Crystal record: TiTaNbN3 (Imm2)

The starting structure is that of NbN (Fm-3m), with 1/3 of the Nb replaced by Ta and 1/3 of the Nb replaced by Ti in one ordered arrangement.

How was it computed?
We optimised the atoms and lattice with plane-wave r2SCAN in VASP, keeping the symmetry. For comparison we relaxed it with PBE (GPAW) and the machine-learned potential PET-MAD-S 1.6.

Computing times, on virtual CPUs of a shared server
Method | k-points | One run
r2SCAN (VASP) | 13×13×13 | not given
r2SCAN (GPAW) | 13×13×13 | 18 min on 8 CPUs
PBE (GPAW) | 13×13×13 | 6.8 min on 8 CPUs
LAK (VASP) | 13×13×13 | not given
PET-MAD-S 1.6 | n/a | under 1 s on 1 CPU
One run is the wall time to compute the 6-atom cell from scratch, at fixed geometry with those k-points, plus any analysis of its bands, orbitals and charges, which differs between methods.

A machine-learned potential finds that this structure, once disturbed, distorts and gains at least 18 meV per atom. The density of states is a broadened average over interpolated bands, and can be 20% or more from the value at the Fermi level itself.

Where are the atoms?
The crystal is orthorhombic (Imm2). Its primitive cell in POSCAR format:
TiTaNbN3
1.0
0 0 3.059
4.344 0 0
-2.172 4.6714 -1.5295
N Ti Nb Ta
3 1 1 1
Direct
0.9904 0.9904 0.9808
0.6599 0.6599 0.3199
0.3463 0.3463 0.6926
0.0105 0.5105 0.0209
0.6688 0.1688 0.3376
0.3241 0.8241 0.6482

What does the calculation predict?
Formation energy (eV/atom): r2SCAN gives −1.409, PBE gives −1.212, PET-MAD-S 1.6 gives −1.416
Volume per atom (Å³): r2SCAN gives 10.35, PBE gives 10.40, PET-MAD-S 1.6 gives 10.30
Density of states at E_F (states/eV per atom): r2SCAN gives 0.38, PBE gives 0.43

It has no band gap in r2SCAN, and the states at the Fermi level are mainly Ti d, Nb d and Ta d.

What has been measured?
A sample of this composition has been made, with a cell that fits Fm-3m (Zeng et al., 2025).

What is known of its stability?
At 0 K, PET-MAD-S 1.6 finds it unstable, with imaginary vibration at the zone centre (down to 31i cm⁻¹).